Relaxed structures: BeSiN2

In BeSiN2, every Be atom was replaced by Mg or Ca. Each began in the structure of BeSiN2, and the atoms and the lattice relaxed within its symmetry.

BeSiN2 (I-42d), relaxed in GAM (VASP):
{"group": "I-42d", "cell": {"a": 4.096, "c": 8.153}, "sites": [["Be", "4a", 0, 0, 0], ["N", "8d", 0.2375, 0.75, 0.625], ["Si", "4b", 0, 0, 0.5]]}

BeSiN2 (I-42d), relaxed in SCAN (VASP):
{"group": "I-42d", "cell": {"a": 4.046, "c": 8.106}, "sites": [["Be", "4a", 0, 0, 0], ["N", "8d", 0.2439, 0.75, 0.625], ["Si", "4b", 0, 0, 0.5]]}

MgSiN2 (I-42d), relaxed in SCAN (VASP):
{"group": "I-42d", "cell": {"a": 4.58, "c": 8.004}, "sites": [["Mg", "4a", 0, 0, 0], ["N", "8d", 0.1878, 0.75, 0.625], ["Si", "4b", 0, 0, 0.5]]}

CaSiN2 (I-42d), relaxed in SCAN (VASP):
{"group": "I-42d", "cell": {"a": 5.234, "c": 6.99}, "sites": [["Ca", "4a", 0, 0, 0], ["N", "8d", 0.1454, 0.75, 0.625], ["Si", "4b", 0, 0, 0.5]]}
